Relaxed structures: YScCS

Films of YScCS with (11-20) faces were cut to different thicknesses. Each has the bulk's composition, and bare surfaces. The in-plane lattice was held at the bulk's, and all atoms relaxed.

YScCS (P63mc), relaxed in HSE06:
{"group": "P6_3mc", "cell": {"a": 3.573, "c": 12.395}, "sites": [["C", "2a", 0, 0, 0.1088], ["S", "2b", "1/3", "2/3", 0.3449], ["Sc", "2b", "1/3", "2/3", 0.7065], ["Y", "2b", "1/3", "2/3", 0.0008]]}

The (11-20) surface of YScCS (P63mc), 3.5 Å film, relaxed in HSE06:
16
Lattice="12.3912 0 0 0 6.1915 0 0 0 14.7716" pbc="T T F"
S 8.037 0.614 6.28
S 1.842 5.577 6.28
Y 0.104 1.529 6.604
Y 6.3 4.663 6.604
Sc 3.558 1.165 6.981
C 4.892 2.872 7.028
C 11.088 3.32 7.028
Sc 9.754 5.027 6.981
C 11.088 0.224 7.744
C 4.892 5.968 7.744
Sc 9.754 1.931 7.79
Sc 3.558 4.261 7.79
Y 6.3 1.567 8.168
Y 0.104 4.624 8.168
S 1.842 2.482 8.492
S 8.037 3.71 8.492

The (11-20) surface of YScCS (P63mc), 3.5 Å film, relaxed in PBEsol:
16
Lattice="12.2972 0 0 0 6.1371 0 0 0 14.7716" pbc="T T F"
S 7.972 0.638 6.314
S 1.824 5.499 6.314
Y 0.11 1.507 6.578
Y 6.259 4.63 6.578
Sc 3.527 1.17 6.932
Sc 9.676 4.967 6.932
C 4.856 2.866 7.057
C 11.005 3.271 7.057
C 11.005 0.203 7.714
C 4.856 5.934 7.714
Sc 9.676 1.899 7.84
Sc 3.527 4.238 7.84
Y 6.259 1.562 8.193
Y 0.11 4.575 8.193
S 1.824 2.43 8.458
S 7.972 3.707 8.458

The (11-20) surface of YScCS (P63mc), 3.5 Å film, relaxed in r2SCAN:
16
Lattice="12.4187 0 0 0 6.2066 0 0 0 14.7716" pbc="T T F"
S 8.056 0.626 6.278
S 1.847 5.581 6.278
Y 0.109 1.53 6.598
Y 6.318 4.677 6.598
Sc 3.562 1.17 6.974
C 4.902 2.883 7.035
C 11.111 3.323 7.035
Sc 9.771 5.036 6.974
C 11.111 0.22 7.737
C 4.902 5.986 7.737
Sc 9.771 1.933 7.798
Sc 3.562 4.274 7.798
Y 6.318 1.574 8.173
Y 0.109 4.633 8.173
S 1.847 2.478 8.494
S 8.056 3.729 8.494

The (11-20) surface of YScCS (P63mc), 5.3 Å film, relaxed in HSE06:
24
Lattice="12.3912 0 0 0 6.1915 0 0 0 16.5433" pbc="T T F"
S 8.065 0.492 6.107
S 1.87 5.7 6.107
Y 12.292 1.365 6.463
Y 6.096 4.827 6.463
Sc 3.671 1.143 6.728
Sc 9.867 5.049 6.728
C 4.864 2.903 6.762
C 11.059 3.288 6.762
C 11.08 0.161 8.272
Y 6.34 1.803 8.272
S 1.828 2.226 8.272
Sc 9.917 2.211 8.272
Sc 3.721 3.981 8.272
S 8.024 3.965 8.272
Y 0.144 4.389 8.272
C 4.884 6.03 8.272
Sc 3.671 1.143 9.816
C 4.864 2.903 9.781
C 11.059 3.288 9.781
Sc 9.867 5.049 9.816
Y 12.292 1.365 10.08
Y 6.096 4.827 10.08
S 8.065 0.492 10.437
S 1.87 5.7 10.437

The (11-20) surface of YScCS (P63mc), 5.3 Å film, relaxed in PBEsol:
24
Lattice="12.2972 0 0 0 6.1371 0 0 0 16.5433" pbc="T T F"
S 8.04 0.565 6.218
S 1.892 5.572 6.218
Y 12.199 1.291 6.484
Y 6.05 4.846 6.484
Sc 3.638 1.15 6.738
Sc 9.787 4.987 6.738
C 4.818 2.924 6.774
C 10.967 3.213 6.774
C 11.001 0.12 8.272
Y 6.294 1.842 8.272
Sc 9.791 2.134 8.272
S 1.812 2.17 8.272
Sc 3.642 4.003 8.272
S 7.961 3.967 8.272
Y 0.145 4.295 8.272
C 4.852 6.017 8.272
Sc 3.638 1.15 9.805
C 4.818 2.924 9.769
C 10.967 3.213 9.769
Sc 9.787 4.987 9.805
Y 12.199 1.291 10.06
Y 6.05 4.846 10.06
S 8.04 0.565 10.326
S 1.892 5.572 10.326

The (11-20) surface of YScCS (P63mc), 5.3 Å film, relaxed in r2SCAN:
24
Lattice="12.4187 0 0 0 6.2066 0 0 0 16.5433" pbc="T T F"
S 8.093 0.518 6.133
S 1.883 5.689 6.133
Y 12.32 1.353 6.459
Y 6.11 4.853 6.459
Sc 3.678 1.15 6.728
Sc 9.887 5.056 6.728
C 4.871 2.924 6.761
C 11.08 3.283 6.761
C 11.105 0.15 8.272
Y 6.359 1.818 8.272
S 1.833 2.225 8.272
Sc 9.924 2.199 8.272
Sc 3.714 4.007 8.272
S 8.042 3.982 8.272
Y 0.15 4.388 8.272
C 4.895 6.057 8.272
Sc 3.678 1.15 9.815
C 4.871 2.924 9.782
C 11.08 3.283 9.782
Sc 9.887 5.056 9.815
Y 12.32 1.353 10.085
Y 6.11 4.853 10.085
S 8.093 0.518 10.411
S 1.883 5.689 10.411

The (11-20) surface of YScCS (P63mc), 7.1 Å film, relaxed in HSE06:
32
Lattice="12.3912 0 0 0 6.1915 0 0 0 18.3149" pbc="T T F"
S 8.098 0.65 6.242
S 1.903 5.542 6.242
Y 12.327 1.292 6.492
Y 6.131 4.9 6.492
Sc 3.637 1.142 6.8
Sc 9.832 5.049 6.8
C 4.825 2.997 6.861
C 11.021 3.195 6.861
C 11.087 0.111 8.071
C 4.891 6.08 8.071
Y 6.29 1.85 8.17
Sc 9.839 2.04 8.156
S 1.864 2.235 8.205
S 8.059 3.957 8.205
Sc 3.643 4.151 8.156
Y 0.094 4.341 8.17
S 8.059 0.861 10.11
Y 0.094 1.245 10.145
Y 6.29 4.946 10.145
S 1.864 5.331 10.11
Sc 3.643 1.056 10.159
C 4.891 2.984 10.243
C 11.087 3.207 10.243
Sc 9.839 5.136 10.159
C 11.021 0.099 11.454
Sc 9.832 1.953 11.514
Sc 3.637 4.238 11.514
C 4.825 6.093 11.454
Y 6.131 1.804 11.823
Y 12.327 4.387 11.823
S 1.903 2.446 12.073
S 8.098 3.746 12.073

The (11-20) surface of YScCS (P63mc), 7.1 Å film, relaxed in PBEsol:
32
Lattice="12.2972 0 0 0 6.1371 0 0 0 18.3149" pbc="T T F"
S 8.043 0.679 6.32
S 1.895 5.458 6.32
Y 12.237 1.255 6.515
Y 6.088 4.882 6.515
Sc 3.609 1.133 6.803
Sc 9.757 5.004 6.803
C 4.785 2.986 6.885
C 10.934 3.151 6.885
C 11 0.095 8.104
C 4.851 6.042 8.104
Y 6.25 1.858 8.196
Sc 9.748 2.016 8.195
S 1.853 2.198 8.203
S 8.002 3.939 8.203
Sc 3.6 4.121 8.195
Y 0.102 4.279 8.196
S 8.002 0.87 10.112
Sc 3.6 1.052 10.12
Y 0.102 1.211 10.119
Y 6.25 4.926 10.119
Sc 9.748 5.085 10.12
S 1.853 5.267 10.112
C 4.851 2.973 10.211
C 11 3.164 10.211
C 10.934 0.083 11.43
C 4.785 6.054 11.43
Sc 9.757 1.936 11.512
Sc 3.609 4.201 11.512
Y 6.088 1.814 11.8
Y 12.237 4.323 11.8
S 1.895 2.389 11.995
S 8.043 3.748 11.995

The (11-20) surface of YScCS (P63mc), 7.1 Å film, relaxed in r2SCAN:
32
Lattice="12.4187 0 0 0 6.2066 0 0 0 18.3149" pbc="T T F"
S 8.121 0.666 6.249
S 1.912 5.541 6.249
Y 12.359 1.288 6.483
Y 6.149 4.918 6.483
Sc 3.643 1.147 6.793
Sc 9.852 5.06 6.793
C 4.835 3.01 6.859
C 11.044 3.197 6.859
C 11.112 0.108 8.069
Sc 9.851 2.037 8.149
Sc 3.642 4.169 8.149
C 4.903 6.098 8.069
Y 6.306 1.86 8.171
S 1.868 2.237 8.2
S 8.077 3.97 8.2
Y 0.097 4.347 8.171
S 8.077 0.866 10.115
Y 0.097 1.243 10.144
Y 6.306 4.963 10.144
S 1.868 5.34 10.115
Sc 3.642 1.066 10.166
C 4.903 2.995 10.246
C 11.112 3.211 10.246
Sc 9.851 5.141 10.166
C 11.044 0.094 11.456
Sc 9.852 1.957 11.521
Sc 3.643 4.25 11.521
C 4.835 6.113 11.456
Y 6.149 1.815 11.832
Y 12.359 4.391 11.832
S 1.912 2.438 12.066
S 8.121 3.769 12.066

The (11-20) surface of YScCS (P63mc), 8.9 Å film, relaxed in HSE06:
40
Lattice="12.3912 0 0 0 6.1915 0 0 0 20.0866" pbc="T T F"
S 8.028 0.531 6.06
S 1.833 5.661 6.06
Y 12.249 1.317 6.443
Y 6.053 4.874 6.443
Sc 3.603 1.132 6.772
C 4.802 2.95 6.812
C 10.997 3.242 6.812
Sc 9.799 5.059 6.772
Y 6.325 1.857 8.126
Y 0.129 4.334 8.126
C 11.078 0.115 8.194
S 1.841 2.184 8.207
S 8.036 4.008 8.207
C 4.882 6.076 8.194
Sc 9.902 2.194 8.324
Sc 3.707 3.997 8.324
S 8.174 0.909 10.043
Sc 3.783 0.987 10.043
Y 0.024 1.185 10.043
C 4.888 2.969 10.043
C 11.084 3.222 10.043
Y 6.22 5.007 10.043
Sc 9.978 5.205 10.043
S 1.979 5.282 10.043
Sc 9.902 2.194 11.763
Sc 3.707 3.997 11.763
C 11.078 0.115 11.892
S 1.841 2.184 11.88
S 8.036 4.008 11.88
C 4.882 6.076 11.892
Y 6.325 1.857 11.96
Y 0.129 4.334 11.96
Sc 3.603 1.132 13.315
C 4.802 2.95 13.274
C 10.997 3.242 13.274
Sc 9.799 5.059 13.315
Y 12.249 1.317 13.644
Y 6.053 4.874 13.644
S 8.028 0.531 14.027
S 1.833 5.661 14.027

The (11-20) surface of YScCS (P63mc), 8.9 Å film, relaxed in PBEsol:
40
Lattice="12.2972 0 0 0 6.1371 0 0 0 20.0866" pbc="T T F"
S 8.01 0.613 6.21
S 1.861 5.525 6.21
Y 12.182 1.255 6.489
Y 6.034 4.882 6.489
Sc 3.586 1.131 6.789
C 4.767 2.964 6.836
C 10.916 3.173 6.836
Sc 9.735 5.006 6.789
C 10.99 0.082 8.208
Y 6.27 1.888 8.18
S 1.837 2.142 8.231
S 7.985 3.995 8.231
Y 0.121 4.249 8.18
C 4.841 6.055 8.208
Sc 9.784 2.124 8.315
Sc 3.636 4.013 8.315
S 8.103 0.902 10.043
Sc 3.712 1.009 10.043
Y 0.012 1.137 10.043
C 4.837 2.976 10.043
C 10.986 3.161 10.043
Y 6.161 5 10.043
Sc 9.861 5.128 10.043
S 1.955 5.235 10.043
Sc 9.784 2.124 11.771
Sc 3.636 4.013 11.771
C 10.99 0.082 11.878
Y 6.27 1.888 11.907
S 1.837 2.142 11.856
S 7.985 3.995 11.856
Y 0.121 4.249 11.907
C 4.841 6.055 11.878
Sc 3.586 1.131 13.298
C 4.767 2.964 13.251
C 10.916 3.173 13.251
Sc 9.735 5.006 13.298
Y 12.182 1.255 13.598
Y 6.034 4.882 13.598
S 8.01 0.613 13.877
S 1.861 5.525 13.877

The (11-20) surface of YScCS (P63mc), 8.9 Å film, relaxed in r2SCAN:
40
Lattice="12.4187 0 0 0 6.2066 0 0 0 20.0866" pbc="T T F"
S 8.053 0.555 6.075
S 1.844 5.652 6.075
Y 12.28 1.313 6.435
Y 6.07 4.894 6.435
Sc 3.611 1.133 6.767
C 4.811 2.963 6.807
C 11.021 3.243 6.807
Sc 9.821 5.073 6.767
Y 6.344 1.866 8.124
Y 0.134 4.341 8.124
C 11.102 0.11 8.191
S 1.846 2.186 8.2
S 8.055 4.02 8.2
C 4.892 6.097 8.191
Sc 9.915 2.192 8.319
Sc 3.706 4.014 8.319
S 8.189 0.911 10.043
Sc 3.785 0.992 10.043
Y 0.027 1.184 10.043
C 4.894 2.983 10.043
C 11.104 3.223 10.043
Y 6.236 5.023 10.043
Sc 9.995 5.215 10.043
S 1.979 5.296 10.043
Sc 9.915 2.192 11.767
Sc 3.706 4.014 11.767
C 11.102 0.11 11.896
S 1.846 2.186 11.886
S 8.055 4.02 11.886
C 4.892 6.097 11.896
Y 6.344 1.866 11.963
Y 0.134 4.341 11.963
Sc 3.611 1.133 13.319
C 4.811 2.963 13.279
C 11.021 3.243 13.279
Sc 9.821 5.073 13.319
Y 12.28 1.313 13.652
Y 6.07 4.894 13.652
S 8.053 0.555 14.012
S 1.844 5.652 14.012
